Computed properties of Fe5Co5PtNi (Imm2)

The starting structure is that of CoFe (Pm-3m), with 1/6 of the Fe replaced by Pt and 1/6 of the Co replaced by Ni in one ordered arrangement.

VASP relaxed the cell in PBEsol, with PBE PAW potentials (Fe, Co, Ni, Pt), a 450 eV cutoff, Gaussian smearing of 0.1 eV. That geometry also served for GAM (VASP). A copy was also relaxed with the machine-learned potential MACE-MPA-0.

Computing times, on virtual CPUs of a shared Intel Xeon server
Method | k-points | One run
PBEsol (VASP) | 8×8×8 | 2.6 min on 16 CPUs
GAM (VASP) | 8×8×8 | 3.8 min on 12 CPUs
MACE-MPA-0 | n/a | under 1 s on 1 CPU
One run is the wall time to compute the 12-atom cell from scratch, at fixed geometry with those k-points, plus any analysis of its bands, orbitals and charges, which differs between methods.

GAM is a nonseparable gradient functional of the Minnesota family, made for molecules, including those with transition metals. The density of states is a broadened average over interpolated bands, and can be 20% or more from the value at the Fermi level itself. The spins were started parallel, and another order may lie lower. The k-mesh alone can make changes of about 3% in the density of states, so its trend here is hardly resolved.

Property | PBEsol | MACE-MPA-0 | GAM
Formation energy (eV/atom) | −0.022 | −0.039 | n/a
Spin moment per atom (μB) | 1.94 | n/a | 2.04
Volume per atom (Å³) | 11.31 | 12.01 | n/a
Bulk modulus (GPa) | n/a | 200 | n/a
Density of states within 0.4 eV of E_F (states/eV per atom) | 0.87 | n/a | 0.69

It has no band gap in PBEsol, and the states at the Fermi level are mainly Fe d and Co d.

At 0 K, MACE-MPA-0 finds no imaginary vibration in a supercell of 48 atoms.

Orthorhombic, Imm2 (No. 44), with a = 3.909 Å, b = 3.913 Å, c = 17.753 Å
Fe 2a (0, 0, 0.9980), 2a (0, 0, 0.3313), 2a (0, 0, 0.1712), 2a (0, 0, 0.8299), 2a (0, 0, 0.6695)
Co 2b (0, 1/2, 0.4076), 2b (1/2, 0, 0.4071), 2b (1/2, 0, 0.2500), 2b (0, 1/2, 0.2505), 2b (0, 1/2, 0.0927)
Ni 2b (1/2, 0, 0.0921)
Pt 2a (0, 0, 0.5001)